Relaxed structures: La3LuO6

In La3LuO6, every La atom was replaced by Sc or Y. Each began in the structure of La3LuO6, and the atoms and the lattice relaxed within its symmetry.

La3LuO6 (P3m1), relaxed in HSE06 (our DFT code):
{"group": "P3m1", "cell": {"a": 3.844, "c": 12.082}, "sites": [["La", "1b", "1/3", "2/3", 0.1284], ["La", "1c", "2/3", "1/3", 0.3915], ["La", "1c", "2/3", "1/3", 0.8708], ["Lu", "1b", "1/3", "2/3", 0.6291], ["O", "1a", 0, 0, 0.5087], ["O", "1a", 0, 0, 0.9908], ["O", "1b", "1/3", "2/3", 0.3288], ["O", "1b", "1/3", "2/3", 0.8082], ["O", "1c", "2/3", "1/3", 0.1794], ["O", "1c", "2/3", "1/3", 0.6644]]}

La3LuO6 (P3m1), relaxed in optPBE-vdW (VASP):
{"group": "P3m1", "cell": {"a": 3.873, "c": 12.179}, "sites": [["La", "1b", "1/3", "2/3", 0.1281], ["La", "1c", "2/3", "1/3", 0.3922], ["La", "1c", "2/3", "1/3", 0.8716], ["Lu", "1b", "1/3", "2/3", 0.6291], ["O", "1a", 0, 0, 0.5087], ["O", "1a", 0, 0, 0.9905], ["O", "1b", "1/3", "2/3", 0.3286], ["O", "1b", "1/3", "2/3", 0.8083], ["O", "1c", "2/3", "1/3", 0.179], ["O", "1c", "2/3", "1/3", 0.6639]]}

Sc3LuO6 (P3m1), unstable to distortion according to a learned potential, relaxed in PBEsol (our DFT code):
{"group": "P3m1", "cell": {"a": 3.409, "c": 11.166}, "sites": [["Lu", "1b", "1/3", "2/3", 0.6197], ["O", "1a", 0, 0, 0.0057], ["O", "1a", 0, 0, 0.4944], ["O", "1b", "1/3", "2/3", 0.3208], ["O", "1b", "1/3", "2/3", 0.833], ["O", "1c", "2/3", "1/3", 0.1756], ["O", "1c", "2/3", "1/3", 0.6845], ["Sc", "1b", "1/3", "2/3", 0.1224], ["Sc", "1c", "2/3", "1/3", 0.3658], ["Sc", "1c", "2/3", "1/3", 0.8781]]}

Sc3LuO6 (P3m1), unstable to distortion according to a learned potential, relaxed in r2SCAN (our DFT code):
{"group": "P3m1", "cell": {"a": 3.42, "c": 11.276}, "sites": [["Lu", "1b", "1/3", "2/3", 0.6197], ["O", "1a", 0, 0, 0.0057], ["O", "1a", 0, 0, 0.4946], ["O", "1b", "1/3", "2/3", 0.3212], ["O", "1b", "1/3", "2/3", 0.833], ["O", "1c", "2/3", "1/3", 0.1757], ["O", "1c", "2/3", "1/3", 0.684], ["Sc", "1b", "1/3", "2/3", 0.1225], ["Sc", "1c", "2/3", "1/3", 0.3658], ["Sc", "1c", "2/3", "1/3", 0.8778]]}

Sc3LuO6 (P3m1), unstable to distortion according to a learned potential, relaxed in optPBE-vdW (VASP):
{"group": "P3m1", "cell": {"a": 3.45, "c": 11.413}, "sites": [["Lu", "1b", "1/3", "2/3", 0.6189], ["O", "1a", 0, 0, 0.0062], ["O", "1a", 0, 0, 0.4946], ["O", "1b", "1/3", "2/3", 0.3212], ["O", "1b", "1/3", "2/3", 0.8337], ["O", "1c", "2/3", "1/3", 0.1758], ["O", "1c", "2/3", "1/3", 0.6844], ["Sc", "1b", "1/3", "2/3", 0.122], ["Sc", "1c", "2/3", "1/3", 0.3653], ["Sc", "1c", "2/3", "1/3", 0.8778]]}

Y3LuO6 (P3m1), relaxed in PBEsol (our DFT code):
{"group": "P3m1", "cell": {"a": 3.617, "c": 11.53}, "sites": [["Lu", "1b", "1/3", "2/3", 0.6262], ["O", "1a", 0, 0, 0.5019], ["O", "1a", 0, 0, 0.9976], ["O", "1b", "1/3", "2/3", 0.3243], ["O", "1b", "1/3", "2/3", 0.8195], ["O", "1c", "2/3", "1/3", 0.1771], ["O", "1c", "2/3", "1/3", 0.6736], ["Y", "1b", "1/3", "2/3", 0.1257], ["Y", "1c", "2/3", "1/3", 0.3796], ["Y", "1c", "2/3", "1/3", 0.8746]]}

Y3LuO6 (P3m1), relaxed in r2SCAN (our DFT code):
{"group": "P3m1", "cell": {"a": 3.634, "c": 11.644}, "sites": [["Lu", "1b", "1/3", "2/3", 0.6265], ["O", "1a", 0, 0, 0.5022], ["O", "1a", 0, 0, 0.9974], ["O", "1b", "1/3", "2/3", 0.3246], ["O", "1b", "1/3", "2/3", 0.8191], ["O", "1c", "2/3", "1/3", 0.177], ["O", "1c", "2/3", "1/3", 0.6733], ["Y", "1b", "1/3", "2/3", 0.1259], ["Y", "1c", "2/3", "1/3", 0.3797], ["Y", "1c", "2/3", "1/3", 0.8742]]}

Y3LuO6 (P3m1), relaxed in optPBE-vdW (VASP):
{"group": "P3m1", "cell": {"a": 3.659, "c": 11.767}, "sites": [["Lu", "1b", "1/3", "2/3", 0.6263], ["O", "1a", 0, 0, 0.5017], ["O", "1a", 0, 0, 0.9977], ["O", "1b", "1/3", "2/3", 0.3242], ["O", "1b", "1/3", "2/3", 0.8198], ["O", "1c", "2/3", "1/3", 0.1769], ["O", "1c", "2/3", "1/3", 0.674], ["Y", "1b", "1/3", "2/3", 0.1257], ["Y", "1c", "2/3", "1/3", 0.379], ["Y", "1c", "2/3", "1/3", 0.8746]]}

Y3LuO6 (P3m1), held on the lattice of La3LuO6, relaxed in HSE06 (our DFT code):
{"group": "P3m1", "cell": {"a": 3.844, "c": 12.081}, "sites": [["Lu", "1b", "1/3", "2/3", 0.6322], ["O", "1a", 0, 0, 0.4997], ["O", "1a", 0, 0, 0.9961], ["O", "1b", "1/3", "2/3", 0.3231], ["O", "1b", "1/3", "2/3", 0.8188], ["O", "1c", "2/3", "1/3", 0.1777], ["O", "1c", "2/3", "1/3", 0.6754], ["Y", "1b", "1/3", "2/3", 0.1317], ["Y", "1c", "2/3", "1/3", 0.3747], ["Y", "1c", "2/3", "1/3", 0.8706]]}

Y3LuO6 (P3m1), held on the lattice of La3LuO6, relaxed in PBEsol (our DFT code):
{"group": "P3m1", "cell": {"a": 3.83, "c": 11.893}, "sites": [["Lu", "1b", "1/3", "2/3", 0.6314], ["O", "1a", 0, 0, 0.5004], ["O", "1a", 0, 0, 0.996], ["O", "1b", "1/3", "2/3", 0.3238], ["O", "1b", "1/3", "2/3", 0.8186], ["O", "1c", "2/3", "1/3", 0.1776], ["O", "1c", "2/3", "1/3", 0.6744], ["Y", "1b", "1/3", "2/3", 0.1311], ["Y", "1c", "2/3", "1/3", 0.3759], ["Y", "1c", "2/3", "1/3", 0.8708]]}

Y3LuO6 (P3m1), held on the lattice of La3LuO6, relaxed in r2SCAN (our DFT code):
{"group": "P3m1", "cell": {"a": 3.854, "c": 12.054}, "sites": [["Lu", "1b", "1/3", "2/3", 0.6322], ["O", "1a", 0, 0, 0.5004], ["O", "1a", 0, 0, 0.9954], ["O", "1b", "1/3", "2/3", 0.3238], ["O", "1b", "1/3", "2/3", 0.8179], ["O", "1c", "2/3", "1/3", 0.1776], ["O", "1c", "2/3", "1/3", 0.6744], ["Y", "1b", "1/3", "2/3", 0.1317], ["Y", "1c", "2/3", "1/3", 0.3762], ["Y", "1c", "2/3", "1/3", 0.8704]]}

Y3LuO6 (P3m1), held on the lattice of La3LuO6, relaxed in optPBE-vdW (VASP):
{"group": "P3m1", "cell": {"a": 3.873, "c": 12.179}, "sites": [["Lu", "1b", "1/3", "2/3", 0.632], ["O", "1a", 0, 0, 0.4998], ["O", "1a", 0, 0, 0.9958], ["O", "1b", "1/3", "2/3", 0.3234], ["O", "1b", "1/3", "2/3", 0.8188], ["O", "1c", "2/3", "1/3", 0.1772], ["O", "1c", "2/3", "1/3", 0.6749], ["Y", "1b", "1/3", "2/3", 0.1314], ["Y", "1c", "2/3", "1/3", 0.3756], ["Y", "1c", "2/3", "1/3", 0.8711]]}
